Relaxed structures: La2Pd3RuGe4

One point defect at a time was put into La2Pd3RuGe4: Ge vacancy (site 1 of 3); Ru-on-Pd antisite (5-fold site); La vacancy. The perfect cell has 30 atoms. Its lattice was held, and the atoms relaxed.

La2Pd3RuGe4 (P-4m2), relaxed in r2SCAN:
{"group": "P-4m2", "cell": {"a": 4.302, "c": 10.352}, "sites": [["Ge", "1c", 0.5, 0.5, 0.5], ["Ge", "1d", 0, 0, 0.5], ["Ge", "2g", 0, 0.5, 0.1256], ["La", "2g", 0, 0.5, 0.7435], ["Pd", "1b", 0.5, 0.5, 0], ["Pd", "2g", 0, 0.5, 0.3696], ["Ru", "1a", 0, 0, 0]]}

La2Pd3RuGe4 (P-4m2), relaxed in PBEsol:
{"group": "P-4m2", "cell": {"a": 4.265, "c": 10.271}, "sites": [["Ge", "1c", 0.5, 0.5, 0.5], ["Ge", "1d", 0, 0, 0.5], ["Ge", "2g", 0, 0.5, 0.1268], ["La", "2g", 0, 0.5, 0.7444], ["Pd", "1b", 0.5, 0.5, 0], ["Pd", "2g", 0, 0.5, 0.3692], ["Ru", "1a", 0, 0, 0]]}

A neutral Ge vacancy (site 1 of 3) in La2Pd3RuGe4 (P-4m2), 30-atom cell, relaxed in r2SCAN:
{"group": "C222", "cell": {"a": 6.083, "b": 18.25, "c": 10.352}, "sites": [["Ge", "2c", 0, 0.5, 0.5], ["Ge", "4h", 0, 0.1644, 0.5], ["Ge", "4h", 0, 0.3313, 0.5], ["Ge", "4k", 0.25, 0.25, 0.8754], ["Ge", "8l", 0.2488, 0.0822, 0.1276], ["La", "4k", 0.25, 0.25, 0.2546], ["La", "8l", 0.2499, 0.418, 0.7386], ["Pd", "2a", 0, 0, 0], ["Pd", "4g", 0, 0.3345, 0], ["Pd", "4k", 0.25, 0.25, 0.6305], ["Pd", "8l", 0.2454, 0.0817, 0.373], ["Ru", "2b", 0, 0.5, 0], ["Ru", "4g", 0, 0.1659, 0]]}

A neutral Ge vacancy (site 1 of 3) in La2Pd3RuGe4 (P-4m2), 30-atom cell, relaxed in PBEsol:
{"group": "C222", "cell": {"a": 6.031, "b": 18.093, "c": 10.271}, "sites": [["Ge", "2c", 0, 0.5, 0.5], ["Ge", "4h", 0, 0.1644, 0.5], ["Ge", "4h", 0, 0.3332, 0.5], ["Ge", "4k", 0.25, 0.25, 0.8733], ["Ge", "8l", 0.2488, 0.0825, 0.129], ["La", "4k", 0.25, 0.25, 0.2552], ["La", "8l", 0.2488, 0.4177, 0.7412], ["Pd", "2a", 0, 0, 0], ["Pd", "4g", 0, 0.3342, 0], ["Pd", "4k", 0.25, 0.25, 0.6293], ["Pd", "8l", 0.2409, 0.08, 0.3738], ["Ru", "2b", 0, 0.5, 0], ["Ru", "4g", 0, 0.166, 0]]}

A neutral Ru-on-Pd antisite (5-fold site) in La2Pd3RuGe4 (P-4m2), 30-atom cell, relaxed in r2SCAN:
30
Lattice="4.3016 4.3016 0 4.3016 -8.6032 0 0 0 -10.3523" pbc="T T T"
Pd 2.151 -2.151 -10.345
Ru 4.302 0 -10.344
Ge 6.452 -4.302 -9.075
Ge 2.153 -0.001 -9.051
Ge 6.45 0.001 -9.051
La 4.302 -6.452 -7.695
La 4.319 -2.175 -7.68
La 4.284 2.175 -7.68
Pd 6.452 -4.302 -6.546
Pd 2.155 -0.002 -6.508
Pd 6.448 0.002 -6.508
Ge 4.287 -8.569 -5.165
Ge 6.421 -6.435 -5.164
Ge 4.316 -4.336 -5.165
Ge 2.151 -2.151 -5.171
Ge 6.484 -2.168 -5.164
Ge 4.302 0 -5.174
Ru 4.302 -6.452 -3.869
Pd 4.296 -2.147 -3.822
Pd 4.307 2.147 -3.822
La 2.165 -4.316 -2.657
La 6.452 -4.302 -2.654
La 2.137 0.015 -2.657
Ge 4.302 -6.452 -1.389
Ge 4.302 -2.15 -1.284
Ge 4.301 2.15 -1.284
Ru 4.304 -8.593 -0.002
Pd 6.438 -6.456 -0.003
Ru 4.299 -4.312 -0.002
Pd 6.466 -2.147 -0.003

A neutral Ru-on-Pd antisite (5-fold site) in La2Pd3RuGe4 (P-4m2), 30-atom cell, relaxed in PBEsol:
30
Lattice="4.2646 4.2646 0 4.2647 -8.5292 0 0 0 -10.2705" pbc="T T T"
Pd 2.132 -2.132 -10.265
Ru 4.265 0 -10.263
Ge 6.397 -4.265 -8.988
Ge 2.135 -0.003 -8.965
Ge 6.394 0.003 -8.965
La 4.265 -6.397 -7.647
La 4.279 -2.154 -7.631
La 4.25 2.153 -7.631
Pd 6.397 -4.265 -6.498
Pd 2.135 -0.001 -6.462
Pd 6.394 0.001 -6.462
Ge 4.251 -8.501 -5.126
Ge 6.37 -6.381 -5.124
Ge 4.278 -4.293 -5.126
Ge 2.132 -2.132 -5.13
Ge 6.423 -2.148 -5.124
Ge 4.265 0 -5.132
Ru 4.265 -6.397 -3.831
Pd 4.259 -2.128 -3.789
Pd 4.27 2.128 -3.789
La 2.15 -4.282 -2.628
La 6.397 -4.265 -2.624
La 2.115 0.017 -2.628
Ge 4.265 -6.397 -1.375
Ge 4.264 -2.129 -1.289
Ge 4.266 2.129 -1.289
Ru 4.268 -8.52 -0.001
Pd 6.386 -6.401 -0.001
Ru 4.262 -4.274 -0.001
Pd 6.408 -2.128 -0.001

A neutral La vacancy in La2Pd3RuGe4 (P-4m2), 30-atom cell, relaxed in r2SCAN:
29
Lattice="4.3016 4.3016 0 4.3016 -8.6032 0 0 0 -10.3523" pbc="T T T"
Ru 4.3 -4.298 -10.329
Pd 6.448 -2.141 -10.338
Ru 0.002 -0.004 -10.329
Pd 2.155 2.141 -10.338
Ge 6.452 -4.302 -9.074
Ge 2.155 -0.005 -9.054
Ge 6.448 0.005 -9.054
La 4.311 -2.163 -7.693
La 4.292 2.163 -7.693
Pd 2.185 -4.321 -6.524
Pd 6.452 -4.302 -6.546
Pd 2.116 0.02 -6.524
Ge 4.279 -8.553 -5.193
Ge 6.385 -6.441 -5.213
Ge 4.324 -4.352 -5.193
Ge 2.151 -2.151 -5.194
Ge 6.519 -2.162 -5.213
Ge 4.302 0 -5.207
Pd 4.325 -2.152 -3.849
Pd 4.278 2.152 -3.849
Pd 4.302 -6.452 -3.735
La 2.157 -4.294 -2.654
La 2.144 -0.008 -2.654
La 6.452 -4.302 -2.646
Ge 4.299 -2.161 -1.294
Ge 4.304 2.161 -1.294
Ge 4.302 -6.452 -1.238
Pd 2.151 -2.151 -0.001
Ru 4.302 0 -0.006

A neutral La vacancy in La2Pd3RuGe4 (P-4m2), 30-atom cell, relaxed in PBEsol:
29
Lattice="4.2646 4.2646 0 4.2647 -8.5292 0 0 0 -10.2705" pbc="T T T"
Ru 4.264 -4.26 -10.254
Pd 2.132 -2.132 -10.269
Pd 6.393 -2.125 -10.262
Pd 2.136 2.125 -10.262
Ru 4.265 4.26 -10.254
Ge 2.133 -4.264 -8.969
Ge 6.397 -4.265 -8.986
Ge 2.132 -0.001 -8.969
La 4.267 -2.138 -7.645
La 4.263 2.138 -7.645
Pd 2.163 -4.281 -6.476
Pd 6.397 -4.265 -6.499
Pd 2.102 0.016 -6.476
Ge 6.343 -6.387 -5.169
Ge 6.451 -2.143 -5.169
Ge 4.265 0 -5.163
Ge 4.286 -4.303 -5.15
Ge 8.508 -4.226 -5.15
Ge 2.132 -2.132 -5.147
Pd 4.285 -2.13 -3.809
Pd 4.244 2.13 -3.809
Pd 4.265 -6.397 -3.716
La 2.141 -4.258 -2.622
La 6.397 -4.265 -2.617
La 2.124 -0.007 -2.622
Ge 4.26 -2.14 -1.297
Ge 4.269 2.14 -1.297
Ge 4.265 -6.397 -1.247
Ru 4.265 0 -0.004
